Relaxed structures: SrBiNO5

In SrBiNO5, one Bi atom in 4 was replaced by As, Sn or Sb. All runs used one cell of 32 atoms, in which the atoms and the lattice relaxed.

SrBiNO5 (P1), relaxed in HSE06:
32
Lattice="-2.8463 7.3431 -0.0226 5.6859 0.0004 -5.7893 -5.7 0.0001 -5.8787" pbc="T T T"
O -1.444 3.658 -10.148
O 0.275 1.077 -9.219
O -2.57 6.267 -9.242
Bi -2.877 2.69 -8.824
Bi -0.03 4.654 -8.802
N 0.092 0 -8.643
O -1.438 3.642 -7.475
O -4.285 3.701 -7.498
O 1.408 3.702 -7.453
O -0.275 0 -7.448
O -3.324 1.08 -6.007
O 2.369 1.08 -5.962
O -6.171 6.263 -6.028
O -0.478 6.263 -5.983
Sr -5.714 2.323 -5.913
Sr -0.021 2.323 -5.868
Sr -2.867 5.02 -5.89
Sr 2.826 5.021 -5.846
N -2.779 0 -5.734
N 2.914 0 -5.689
O -1.666 0 -5.187
O 4.027 0 -5.142
O -4.283 3.686 -4.336
O -1.437 3.658 -4.314
O 1.41 3.686 -4.292
O 0.282 1.077 -3.385
O -2.563 6.267 -3.408
Bi -2.869 2.69 -2.99
Bi -0.023 4.653 -2.968
N 0.099 0 -2.809
O -0.268 0 -1.614
O -1.431 3.642 -1.641

SrBiNO5 (P1), relaxed in r2SCAN:
32
Lattice="-2.8444 7.2346 -0.0224 5.6818 0.0001 -5.786 -5.695 0.0004 -5.8744" pbc="T T T"
O -1.442 3.608 -10.155
O 0.265 1.087 -9.213
O -2.579 6.148 -9.235
Bi -2.87 2.624 -8.825
Bi -0.025 4.612 -8.803
N 0.073 0 -8.635
O -4.283 3.641 -7.492
O -1.438 3.594 -7.47
O -0.312 0 -7.431
O 1.406 3.641 -7.447
O -3.3 1.091 -6.002
O 2.389 1.091 -5.958
O -6.145 6.145 -6.024
O -0.457 6.145 -5.979
Sr -5.717 2.271 -5.915
Sr -0.029 2.271 -5.871
Sr -2.873 4.964 -5.893
Sr 2.816 4.964 -5.849
N -2.754 0 -5.722
N 2.934 0 -5.677
O -1.636 0 -5.154
O 4.052 0 -5.11
O -4.28 3.628 -4.346
O -1.436 3.607 -4.324
O 1.408 3.628 -4.302
O 0.271 1.087 -3.382
O -2.573 6.148 -3.405
Bi -2.863 2.624 -2.995
Bi -0.019 4.612 -2.973
N 0.079 0 -2.805
O -0.306 0 -1.601
O -1.432 3.594 -1.639

SrBiNO5 (P1), relaxed in r2SCAN+D3(BJ)-ATM:
32
Lattice="-2.8352 7.1809 -0.0221 5.663 -0.0002 -5.7674 -5.6776 -0.0001 -5.8568" pbc="T T T"
O -1.438 3.581 -10.126
O 0.263 1.086 -9.18
O -2.572 6.094 -9.202
Bi -2.858 2.592 -8.8
Bi -0.023 4.589 -8.777
N 0.064 0 -8.606
O -4.268 3.613 -7.469
O -0.335 0 -7.406
O -1.433 3.568 -7.447
O 1.402 3.613 -7.425
O -3.283 1.09 -5.99
O -6.118 6.091 -6.014
O -0.448 6.091 -5.969
O 2.387 1.09 -5.946
Sr -0.031 2.25 -5.855
Sr -5.701 2.25 -5.9
Sr -2.866 4.931 -5.877
Sr 2.805 4.93 -5.833
N -2.741 0 -5.704
N 2.929 0 -5.659
O -1.632 -0.001 -5.121
O 4.039 -0.001 -5.076
O -4.265 3.599 -4.336
O -1.43 3.582 -4.314
O 1.405 3.599 -4.291
O 0.271 1.086 -3.368
O -2.565 6.095 -3.39
Bi -2.85 2.592 -2.988
Bi -0.015 4.589 -2.965
N 0.072 0 -2.794
O -0.328 0 -1.594
O -1.426 3.568 -1.635

As substituting for Bi in SrBiNO5 (P1), 1 in 4, relaxed in HSE06:
32
Lattice="-2.7922 7.3944 -0.0543 5.5054 -0.0025 -5.6715 -5.6546 0.0012 -5.8919" pbc="T T T"
O -1.475 3.74 -10.034
O 0.266 0.97 -9.196
O -2.75 6.224 -9.18
Bi -2.901 2.698 -8.812
As -0.129 4.428 -8.716
N -2.797 7.325 -8.636
O -1.338 3.594 -7.533
O -4.231 3.753 -7.473
O -0.328 0.003 -7.374
O 1.226 3.79 -7.425
O -6.124 6.412 -6.202
O -3.229 1.169 -5.981
O 2.262 1.121 -5.909
Sr -5.679 2.317 -5.928
Sr -2.914 5.098 -5.853
N -2.758 0.038 -5.752
Sr -0.105 2.311 -5.813
Sr 2.7 5.095 -5.765
O -0.579 6.358 -5.849
N 2.77 0.039 -5.564
O -4.481 7.342 -5.19
O 3.863 0.051 -4.977
O -4.403 3.673 -4.251
O -1.522 3.725 -4.308
O 1.322 3.675 -4.265
O -2.507 6.357 -3.391
O 0.186 1.114 -3.333
Bi -2.871 2.697 -2.971
Bi -0.054 4.694 -2.949
N 0.06 0.026 -2.757
O -0.28 0.013 -1.556
O -1.421 3.649 -1.627

As substituting for Bi in SrBiNO5 (P1), 1 in 4, relaxed in PBEsol (doubtful: it relaxed to a cell whose proportions differ from the given one's by over 8%):
32
Lattice="-2.7855 7.2679 -0.0284 5.5452 -0.0023 -5.6723 -5.6036 -0.0047 -5.8037" pbc="T T T"
O -1.373 3.644 -9.952
O 0.366 0.984 -9.125
O -2.626 6.083 -9.081
Bi -2.84 2.617 -8.706
As -0.073 4.376 -8.654
N -2.712 7.199 -8.542
O -1.335 3.586 -7.417
O -4.205 3.658 -7.361
O 1.246 3.692 -7.368
O -0.31 0.007 -7.306
O -6.062 6.264 -6.127
O 2.331 1.142 -5.883
O -3.192 1.174 -5.915
Sr -5.633 2.26 -5.842
Sr -0.066 2.255 -5.774
Sr -2.865 5.009 -5.8
O -0.531 6.226 -5.793
N -2.705 0.032 -5.693
Sr 2.737 5.011 -5.747
N 2.83 0.039 -5.536
O -4.405 7.215 -5.102
O 3.941 0.038 -4.945
O -1.468 3.636 -4.291
O 1.369 3.627 -4.266
O -4.335 3.655 -4.227
O 0.242 1.118 -3.306
O -2.458 6.207 -3.339
Bi -2.852 2.623 -2.946
Bi -0.04 4.639 -2.932
N 0.083 0.016 -2.732
O -1.434 3.607 -1.585
O -0.31 0.003 -1.531

As substituting for Bi in SrBiNO5 (P1), 1 in 4, relaxed in r2SCAN:
32
Lattice="-2.7839 7.2884 -0.0368 5.5272 -0.0015 -5.6889 -5.6219 -0.0064 -5.8563" pbc="T T T"
O -1.404 3.671 -10.008
O 0.306 0.976 -9.179
O -2.681 6.102 -9.132
Bi -2.849 2.623 -8.774
As -0.084 4.385 -8.707
N -2.763 7.217 -8.599
O -1.335 3.587 -7.491
O -0.355 0.01 -7.355
O -4.212 3.664 -7.435
O 1.241 3.709 -7.421
O -6.074 6.291 -6.152
O 2.338 1.146 -5.896
O -3.198 1.176 -5.949
Sr -5.655 2.258 -5.895
O -0.546 6.256 -5.861
Sr -0.082 2.257 -5.809
Sr -2.885 5.026 -5.844
Sr 2.718 5.034 -5.774
N -2.718 0.037 -5.715
N 2.821 0.034 -5.568
O -4.423 7.242 -5.128
O 3.923 0.01 -4.967
O 1.359 3.624 -4.273
O -1.48 3.66 -4.306
O -4.353 3.642 -4.246
O -2.484 6.235 -3.375
O 0.211 1.119 -3.332
Bi -2.846 2.63 -2.969
Bi -0.033 4.649 -2.948
N 0.059 0.02 -2.76
O -0.326 0.007 -1.558
O -1.426 3.615 -1.614

As substituting for Bi in SrBiNO5 (P1), 1 in 4, relaxed in r2SCAN+D3(BJ)-ATM:
32
Lattice="-2.7757 7.2377 -0.0356 5.5122 -0.0019 -5.6718 -5.604 -0.0068 -5.8363" pbc="T T T"
O -1.394 3.647 -9.977
O 0.304 0.978 -9.142
O -2.663 6.054 -9.098
Bi -2.835 2.593 -8.746
As -0.079 4.365 -8.681
N -2.758 7.167 -8.566
O -1.331 3.569 -7.465
O -4.199 3.633 -7.411
O 1.239 3.683 -7.399
O -0.372 0.008 -7.327
O -6.057 6.247 -6.14
O -3.18 1.18 -5.927
O 2.347 1.151 -5.881
Sr -5.638 2.237 -5.877
O -0.541 6.211 -5.856
Sr -0.081 2.236 -5.794
Sr -2.875 4.991 -5.828
Sr 2.71 5 -5.759
N -2.708 0.037 -5.693
N 2.82 0.035 -5.551
O -4.413 7.182 -5.092
O 3.913 0.003 -4.937
O -1.47 3.632 -4.295
O 1.36 3.596 -4.262
O -4.334 3.621 -4.236
O -2.477 6.181 -3.359
O 0.213 1.115 -3.32
Bi -2.834 2.601 -2.962
Bi -0.029 4.626 -2.941
N 0.052 0.017 -2.75
O -0.347 0.005 -1.552
O -1.42 3.59 -1.611

Sn substituting for Bi in SrBiNO5 (P1), 1 in 4, spin-polarized, relaxed in HSE06:
32
Lattice="-2.8373 7.3158 -0.0195 5.6949 0.0084 -5.8037 -5.6904 -0.0056 -5.8748" pbc="T T T"
O -1.426 3.626 -10.146
O -2.52 6.254 -9.268
O 0.321 1.092 -9.249
Bi -2.89 2.676 -8.829
Sn -0.025 4.379 -8.802
N 0.136 0.011 -8.672
O -0.229 0.015 -7.476
O -1.432 3.611 -7.482
O -4.279 3.693 -7.501
O 1.407 3.68 -7.465
O -6.142 6.257 -6.105
O -3.306 1.098 -5.986
O 2.382 1.099 -5.94
Sr -5.706 2.298 -5.93
Sr -2.868 5.024 -5.891
Sr 2.838 5.026 -5.854
O -0.49 6.256 -5.888
N -2.758 0.005 -5.77
Sr -0.016 2.299 -5.847
N 2.919 0.015 -5.658
O -4.475 7.302 -5.257
O 4.056 0.015 -5.157
O -4.283 3.678 -4.324
O -1.432 3.656 -4.315
O 1.414 3.692 -4.298
O 0.238 1.111 -3.372
O -2.525 6.275 -3.413
Bi -2.848 2.68 -2.99
Bi -0.024 4.664 -2.974
N 0.099 0.019 -2.804
O -0.249 0 -1.605
O -1.433 3.648 -1.643

Sn substituting for Bi in SrBiNO5 (P1), 1 in 4, spin-polarized, relaxed in PBEsol (doubtful: it relaxed to a cell whose proportions differ from the given one's by over 8%):
32
Lattice="-2.8276 7.1953 -0.019 5.6868 0.0125 -5.7642 -5.6752 -0.0076 -5.8278" pbc="T T T"
O -1.428 3.56 -10.098
O 0.349 1.108 -9.181
O -2.445 6.123 -9.199
Bi -2.894 2.603 -8.77
Sn -0.038 4.339 -8.741
N 0.164 0.011 -8.604
O -0.229 0.009 -7.398
O -1.437 3.546 -7.408
O -4.277 3.635 -7.428
O 1.396 3.631 -7.392
O -6.112 6.127 -6.091
O -3.292 1.115 -5.949
O 2.396 1.11 -5.897
Sr -5.7 2.247 -5.889
Sr -2.865 4.955 -5.855
Sr -0.018 2.246 -5.813
Sr 2.83 4.96 -5.817
O -0.468 6.12 -5.829
N -2.739 0.007 -5.734
N 2.934 0.014 -5.599
O -4.441 7.18 -5.195
O 4.082 0.017 -5.079
O -4.285 3.631 -4.317
O -1.436 3.59 -4.314
O 1.404 3.638 -4.297
O -2.504 6.141 -3.389
O 0.252 1.124 -3.347
Bi -2.855 2.613 -2.975
Bi -0.036 4.616 -2.961
N 0.099 0.018 -2.778
O -1.44 3.587 -1.614
O -3.101 7.194 -1.588

Sn substituting for Bi in SrBiNO5 (P1), 1 in 4, spin-polarized, relaxed in r2SCAN:
32
Lattice="-2.8361 7.2142 -0.02 5.6862 0.0063 -5.7948 -5.6848 -0.0039 -5.8688" pbc="T T T"
O -1.428 3.58 -10.145
O -2.51 6.144 -9.25
O 0.302 1.104 -9.23
Bi -2.887 2.61 -8.825
Sn -0.027 4.34 -8.795
N 0.117 0.01 -8.654
O -0.274 0.009 -7.45
O -4.278 3.637 -7.492
O -1.433 3.563 -7.471
O 1.4 3.626 -7.453
O -6.118 6.146 -6.104
O -3.293 1.11 -5.98
O 2.403 1.107 -5.937
Sr -5.712 2.252 -5.93
Sr -2.874 4.969 -5.892
Sr 2.826 4.969 -5.852
O -0.469 6.142 -5.895
N -2.741 0.007 -5.752
Sr -0.025 2.249 -5.848
N 2.938 0.011 -5.645
O -4.458 7.205 -5.21
O 4.075 0.01 -5.113
O -4.284 3.627 -4.332
O -1.432 3.61 -4.325
O 1.41 3.634 -4.306
O 0.225 1.125 -3.365
O -2.526 6.167 -3.416
Bi -2.843 2.62 -2.995
Bi -0.02 4.625 -2.978
N 0.081 0.019 -2.801
O -1.434 3.604 -1.641
O -3.127 7.208 -1.614

Sn substituting for Bi in SrBiNO5 (P1), 1 in 4, spin-polarized, relaxed in r2SCAN+D3(BJ)-ATM:
32
Lattice="-2.8276 7.1631 -0.0214 5.6679 0.0069 -5.776 -5.6676 -0.0027 -5.8508" pbc="T T T"
O -1.423 3.558 -10.116
O 0.294 1.108 -9.194
O -2.494 6.098 -9.216
Bi -2.875 2.581 -8.8
Sn -0.027 4.323 -8.769
N 0.108 0.013 -8.622
O -4.264 3.611 -7.47
O -0.302 0.009 -7.424
O -1.429 3.54 -7.449
O 1.396 3.603 -7.431
O -6.094 6.094 -6.09
O -3.279 1.108 -5.963
O 2.402 1.104 -5.928
Sr -5.696 2.234 -5.914
Sr -2.866 4.938 -5.877
O -0.456 6.088 -5.901
Sr -0.026 2.231 -5.834
Sr 2.814 4.938 -5.835
N -2.73 0.006 -5.729
N 2.934 0.009 -5.633
O -4.446 7.153 -5.173
O 4.062 0.008 -5.08
O -4.27 3.604 -4.322
O -1.426 3.587 -4.315
O 1.407 3.607 -4.295
O -2.513 6.122 -3.406
O 0.221 1.128 -3.349
Bi -2.831 2.591 -2.989
Bi -0.016 4.604 -2.97
N 0.074 0.022 -2.79
O -1.428 3.58 -1.637
O -3.139 7.155 -1.609

Sb substituting for Bi in SrBiNO5 (P1), 1 in 4, relaxed in HSE06:
32
Lattice="-2.8278 7.3429 -0.0238 5.6424 -0.0012 -5.7765 -5.6592 0.0026 -5.8684" pbc="T T T"
O -1.388 3.673 -10.092
O 0.339 1.012 -9.253
O -2.676 6.21 -9.238
Bi -2.855 2.688 -8.809
Sb -0.029 4.557 -8.777
N -2.751 7.304 -8.679
O -0.263 0.01 -7.452
O -1.383 3.65 -7.492
O -4.245 3.696 -7.48
O 1.343 3.704 -7.467
O -6.12 6.309 -6.098
O -3.256 1.124 -5.978
O 2.332 1.103 -5.971
Sr -5.675 2.307 -5.904
Sr -0.037 2.301 -5.85
Sr -2.864 5.043 -5.871
N -2.731 0.02 -5.752
Sr 2.803 5.036 -5.837
O -0.519 6.291 -5.844
N 2.872 0.033 -5.644
O -4.447 7.326 -5.23
O 4.002 0.059 -5.133
O -4.305 3.695 -4.29
O -1.445 3.658 -4.309
O 1.405 3.675 -4.291
O 0.263 1.084 -3.369
O -2.519 6.274 -3.387
Bi -2.856 2.677 -2.98
Bi -0.025 4.656 -2.966
N 0.109 0.003 -2.788
O -0.241 0.001 -1.589
O -1.434 3.643 -1.631

Sb substituting for Bi in SrBiNO5 (P1), 1 in 4, relaxed in PBEsol (doubtful: it relaxed to a cell whose proportions differ from the given one's by over 8%):
32
Lattice="-2.8191 7.2238 -0.0199 5.6347 -0.0004 -5.7359 -5.6473 -0.0025 -5.823" pbc="T T T"
O -1.391 3.609 -10.046
O 0.361 1.025 -9.178
O -2.631 6.076 -9.159
Bi -2.858 2.614 -8.747
Sb -0.037 4.51 -8.718
N -2.727 7.183 -8.599
O -0.273 0.009 -7.366
O -4.246 3.635 -7.407
O -1.39 3.59 -7.417
O 1.337 3.651 -7.393
O -6.094 6.172 -6.071
O -3.248 1.133 -5.944
O 2.356 1.116 -5.932
Sr -5.67 2.256 -5.863
Sr -0.037 2.25 -5.814
Sr -2.863 4.967 -5.834
Sr 2.796 4.965 -5.801
O -0.504 6.158 -5.8
N -2.717 0.016 -5.71
N 2.887 0.029 -5.594
O -4.421 7.204 -5.156
O 4.024 0.046 -5.057
O -4.301 3.642 -4.285
O -1.447 3.592 -4.306
O 1.397 3.619 -4.29
O 0.287 1.09 -3.351
O -2.508 6.133 -3.357
Bi -2.859 2.606 -2.963
Bi -0.035 4.608 -2.953
N 0.108 -0.001 -2.764
O -0.267 0.004 -1.556
O -1.438 3.582 -1.602

Sb substituting for Bi in SrBiNO5 (P1), 1 in 4, relaxed in r2SCAN:
32
Lattice="-2.8179 7.2377 -0.0227 5.6366 0.0033 -5.7707 -5.6544 -0.0041 -5.8634" pbc="T T T"
O -1.385 3.627 -10.095
O 0.331 1.017 -9.238
O -2.673 6.09 -9.215
Bi -2.845 2.619 -8.807
Sb -0.025 4.516 -8.774
N -2.759 7.196 -8.66
O -4.242 3.631 -7.473
O -1.382 3.605 -7.484
O 1.344 3.653 -7.458
O -0.303 0.013 -7.425
O -6.089 6.19 -6.093
O -3.244 1.132 -5.974
O 2.376 1.126 -5.96
Sr -5.677 2.253 -5.905
Sr -0.038 2.252 -5.852
Sr -2.869 4.98 -5.874
Sr 2.797 4.984 -5.839
O -0.51 6.188 -5.846
N -2.714 0.019 -5.736
N 2.894 0.033 -5.632
O -4.42 7.224 -5.187
O 4.028 0.033 -5.098
O -4.299 3.638 -4.298
O -1.44 3.608 -4.32
O 1.407 3.619 -4.302
O 0.267 1.088 -3.377
O -2.526 6.152 -3.384
Bi -2.844 2.611 -2.985
Bi -0.018 4.616 -2.972
N 0.093 0 -2.79
O -0.277 0.007 -1.583
O -1.43 3.596 -1.63

Sb substituting for Bi in SrBiNO5 (P1), 1 in 4, relaxed in r2SCAN+D3(BJ)-ATM:
32
Lattice="-2.8071 7.1841 -0.023 5.6189 0.005 -5.7523 -5.6381 -0.0058 -5.8462" pbc="T T T"
O -1.38 3.602 -10.067
O 0.329 1.016 -9.204
O -2.663 6.036 -9.18
Bi -2.833 2.587 -8.782
Sb -0.022 4.494 -8.749
N -2.756 7.143 -8.629
O -4.228 3.601 -7.452
O -1.377 3.58 -7.462
O -0.325 0.015 -7.398
O 1.342 3.629 -7.436
O -6.065 6.137 -6.082
O -3.23 1.132 -5.96
O 2.38 1.128 -5.952
Sr -5.661 2.232 -5.889
Sr -2.861 4.945 -5.859
Sr -0.037 2.233 -5.837
Sr 2.788 4.952 -5.823
O -0.503 6.137 -5.84
N -2.704 0.019 -5.716
N 2.889 0.033 -5.616
O -4.407 7.168 -5.153
O 4.016 0.03 -5.065
O -4.284 3.611 -4.288
O -1.433 3.582 -4.31
O 1.406 3.591 -4.291
O 0.27 1.084 -3.366
O -2.52 6.096 -3.37
Bi -2.832 2.581 -2.978
Bi -0.014 4.593 -2.965
N -2.722 7.183 -2.803
O -0.298 0.008 -1.577
O -1.423 3.57 -1.626
